Orthorhombic Sr3Pb2O7 from first principles

Sr3Pb2O7 was built from Sr3Sn2O7 (Cmcm) by replacing Sn by Pb.

Method
The geometry is from r2SCAN (VASP, 520 eV cutoff) under symmetry constraints. Single-point runs followed with the hybrid HSE06 (VASP). Values from PBEsol (Quantum ESPRESSO) follow a separate relaxation.

Computing times, on virtual CPUs of a shared Intel Xeon server
Method | k-points | One run
r2SCAN (VASP) | 4×4×4 | not given
r2SCAN (GPAW) | 4×4×4 | 45 min on 8 CPUs
PBEsol (Quantum ESPRESSO) | 4×4×4 | not given
HSE06 (VASP) | 2×2×2 | not given
One run is the wall time to compute the 24-atom cell from scratch, at fixed geometry with those k-points, plus any analysis of its bands, orbitals and charges, which differs between methods.

A machine-learned potential finds that this structure, once disturbed, distorts and gains at least 20 meV per atom. Spin-orbit coupling is left out of the properties listed below, though the crystal holds Pb.

Structure
{"space_group": "Cmcm (No. 63)", "abc_angstrom": [20.827, 6.084, 5.94], "angles": [90, 90, 90], "sites": [["O", "4c", 0, 0.3534, 0.25], ["O", "8e", 0.0783, 0, 0], ["O", "8e", 0.3774, 0, 0], ["O", "8g", 0.2003, 0.1693, 0.25], ["Sr", "4c", 0, 0.2315, 0.75], ["Sr", "8g", 0.3119, 0.2651, 0.25], ["Pb", "8g", 0.1003, 0.2535, 0.25]]}

Stability
At 0 K, the machine-learned potential SevenNet-0 finds it unstable, with imaginary vibration at the zone centre (down to 86i cm⁻¹).

Properties
Property | Method and value
Band gap (eV) | r2SCAN gives 1.20, HSE06 gives 1.82, PBEsol gives 0.98
Formation energy (eV/atom) | r2SCAN gives −2.132, PBEsol gives −1.982
Volume per atom (Å³) | r2SCAN gives 15.68, PBEsol gives 15.45
Harmonic-mean electron mass (m_e) | r2SCAN gives 0.550

In r2SCAN the gap is nearly direct; the valence edge is mainly O p; the conduction edge is mainly O p and Pb s.